Orthorhombic FeCoPt2O6 from first principles

FeCoPt2O6 was built from CuPtO3 (Cmmm) by replacing Cu by Co, then replacing 50% of the Co by Fe in an ordered pattern.

How was it computed?
VASP relaxed the cell in r2SCAN, with PBE PAW potentials (O, Fe, Co, Pt), a 520 eV cutoff, Gaussian smearing of 0.1 eV. That geometry also served for LDA+SOC (VASP). A copy was also relaxed with PBEsol (VASP).

Computing times, on virtual CPUs of a shared Intel Xeon server
Method | k-points | One run
r2SCAN (VASP) | 6×6×11 | not given
r2SCAN (GPAW) | 6×6×11 | 12 min on 8 CPUs
PBEsol (VASP) | 6×6×11 | not given
LDA+SOC (VASP) | 6×6×11 | not given
r2SCAN-L (VASP) | 6×6×11 | not given
HSE06 (VASP) | 4×4×6 | not given
One run is the wall time to compute the 10-atom cell from scratch, at fixed geometry with those k-points, plus any analysis of its bands, orbitals and charges, which differs between methods.

r2SCAN often misses the gap of magnetic compounds like this one. The density of states is a broadened average over interpolated bands, and can be 20% or more from the value at the Fermi level itself. Bulk FeCoPt2O6 was computed with parallel spins. At its relaxed geometry under PBEsol, one antiparallel start ends about 40 meV per magnetic atom higher, and no other order was tried.

Where are the atoms?
{"space_group": "Cmmm (No. 65)", "abc_angstrom": [6.883, 9.856, 3.157], "angles": [90, 90, 90], "sites": [["O", "4j", 0, 0.1422, 0.5], ["O", "8p", 0.2981, 0.1239, 0], ["Fe", "2a", 0, 0, 0], ["Co", "2b", 0, 0.5, 0], ["Pt", "4f", 0.25, 0.25, 0.5]]}

What does the calculation predict?
Property | Method and value
Formation energy (eV/atom) | r2SCAN gives −0.923, PBEsol gives −0.784
Spin moment per atom (μB) | r2SCAN gives 0.50, PBEsol gives 0.50, LDA+SOC gives 0.49
Volume per atom (Å³) | r2SCAN gives 10.71, PBEsol gives 10.52
Density of states within 0.4 eV of E_F (states/eV per atom) | r2SCAN gives 0.30, PBEsol gives 0.52, LDA+SOC gives 0.59

It has no band gap in r2SCAN, and the states at the Fermi level are mainly Fe d and Co d. PBEsol+DMFT in the program w2dynamics has no result, as its Monte Carlo chains stayed in different states.

What is known of its stability?
At 0 K, the machine-learned potential SevenNet-l3i5 finds no imaginary vibration in a supercell of 20 atoms.